Relaxed structures: Cd3Al2SnO8

In Cd3Al2SnO8, every Cd atom was replaced by Mg or Zn. Each began in the structure of Cd3Al2SnO8, and the atoms and the lattice relaxed within its symmetry.

Cd3Al2SnO8 (Cm), relaxed in r2SCAN:
{"group": "Cm", "cell": {"a": 18.06, "b": 3.284, "c": 5.83, "beta": 97.32}, "sites": [["Al", "2a", 0.1743, 0.5, 0.8894], ["Al", "2a", 0.178, 0, 0.3956], ["Cd", "2a", 0.0164, 0, 0.0019], ["Cd", "2a", 0.3307, 0.5, 0.6242], ["Cd", "2a", 0.3346, 0, 0.1216], ["O", "2a", 0.0709, 0.5, 0.8188], ["O", "2a", 0.0722, 0, 0.385], ["O", "2a", 0.1696, 0, 0.0632], ["O", "2a", 0.1779, 0.5, 0.5568], ["O", "2a", 0.2773, 0.5, 0.933], ["O", "2a", 0.2802, 0, 0.4252], ["O", "2a", 0.4511, 0.5, 0.6127], ["O", "2a", 0.454, 0, 0.1745], ["Sn", "2a", 0.0127, 0.5, 0.498]]}

Mg3Al2SnO8 (Cm), relaxed in PBEsol:
{"group": "Cm", "cell": {"a": 16.815, "b": 3.228, "c": 5.563, "beta": 96.6}, "sites": [["Al", "2a", 0.1783, 0.5, 0.8919], ["Al", "2a", 0.1822, 0, 0.3925], ["Mg", "2a", 0.0081, 0, 0.0034], ["Mg", "2a", 0.3231, 0.5, 0.6093], ["Mg", "2a", 0.3291, 0, 0.1096], ["O", "2a", 0.0668, 0.5, 0.843], ["O", "2a", 0.0695, 0, 0.368], ["O", "2a", 0.179, 0, 0.0603], ["O", "2a", 0.184, 0.5, 0.5575], ["O", "2a", 0.2915, 0.5, 0.9344], ["O", "2a", 0.2936, 0, 0.4296], ["O", "2a", 0.4425, 0.5, 0.6407], ["O", "2a", 0.4472, 0, 0.158], ["Sn", "2a", 0.005, 0.5, 0.5016]]}

Zn3Al2SnO8 (Cm), relaxed in PBEsol:
{"group": "Cm", "cell": {"a": 17.16, "b": 3.195, "c": 5.51, "beta": 96.32}, "sites": [["Al", "2a", 0.1773, 0.5, 0.8929], ["Al", "2a", 0.1816, 0, 0.3929], ["O", "2a", 0.0664, 0.5, 0.8455], ["O", "2a", 0.0693, 0, 0.3681], ["O", "2a", 0.1774, 0, 0.06], ["O", "2a", 0.1802, 0.5, 0.5576], ["O", "2a", 0.29, 0.5, 0.9339], ["O", "2a", 0.2917, 0, 0.4296], ["O", "2a", 0.4435, 0.5, 0.6367], ["O", "2a", 0.4474, 0, 0.1561], ["Sn", "2a", 0.0065, 0.5, 0.5016], ["Zn", "2a", 0.0072, 0, 0.0019], ["Zn", "2a", 0.3283, 0.5, 0.6129], ["Zn", "2a", 0.3333, 0, 0.11]]}

Zn3Al2SnO8 (Cm), held on the lattice of Cd3Al2SnO8, relaxed in r2SCAN:
{"group": "Cm", "cell": {"a": 18.058, "b": 3.285, "c": 5.828, "beta": 97.36}, "sites": [["Al", "2a", 0.319, 0.5, 0.6045], ["Al", "2a", 0.3236, 0, 0.1069], ["O", "2a", 0.0511, 0.5, 0.8385], ["O", "2a", 0.0548, 0, 0.376], ["O", "2a", 0.2101, 0.5, 0.5712], ["O", "2a", 0.2103, 0, 0.0675], ["O", "2a", 0.3185, 0, 0.4386], ["O", "2a", 0.3229, 0.5, 0.9357], ["O", "2a", 0.4302, 0.5, 0.6257], ["O", "2a", 0.4329, 0, 0.1645], ["Sn", "2a", 0.4929, 0, 0.5008], ["Zn", "2a", 0.1678, 0.5, 0.8846], ["Zn", "2a", 0.1739, 0, 0.3864], ["Zn", "2a", 0.4921, 0.5, 0.9991]]}

Zn3Al2SnO8 (Cm), held on the lattice of Cd3Al2SnO8, relaxed in PBEsol:
{"group": "Cm", "cell": {"a": 18.056, "b": 3.288, "c": 5.819, "beta": 97.2}, "sites": [["Al", "2a", 0.1766, 0.5, 0.893], ["Al", "2a", 0.1811, 0, 0.3951], ["O", "2a", 0.0669, 0.5, 0.8377], ["O", "2a", 0.0697, 0, 0.3727], ["O", "2a", 0.1774, 0, 0.064], ["O", "2a", 0.1813, 0.5, 0.5612], ["O", "2a", 0.29, 0.5, 0.932], ["O", "2a", 0.2903, 0, 0.4286], ["O", "2a", 0.4448, 0.5, 0.6271], ["O", "2a", 0.4486, 0, 0.1604], ["Sn", "2a", 0.007, 0.5, 0.4997], ["Zn", "2a", 0.0075, 0, 0.0009], ["Zn", "2a", 0.3265, 0.5, 0.613], ["Zn", "2a", 0.3324, 0, 0.1146]]}
